Relaxed structures: Hf2TiN2O

In Hf2TiN2O, every N atom was replaced by C or P. Each began in the structure of Hf2TiN2O, and the atoms and the lattice relaxed within its symmetry.

Hf2TiN2O (I4/mmm), unstable to distortion according to a learned potential, relaxed in PBEsol (GPAW):
{"group": "I4/mmm", "cell": {"a": 3.146, "c": 13.201}, "sites": [["Hf", "4e", 0, 0, 0.3335], ["N", "4e", 0, 0, 0.1636], ["O", "2b", 0, 0, 0.5], ["Ti", "2a", 0, 0, 0]]}

Hf2TiC2O (I4/mmm), held on the lattice of Hf2TiN2O, relaxed in PBEsol (GPAW):
{"group": "I4/mmm", "cell": {"a": 3.146, "c": 13.202}, "sites": [["C", "4e", 0, 0, 0.1597], ["Hf", "4e", 0, 0, 0.3338], ["O", "2b", 0, 0, 0.5], ["Ti", "2a", 0, 0, 0]]}
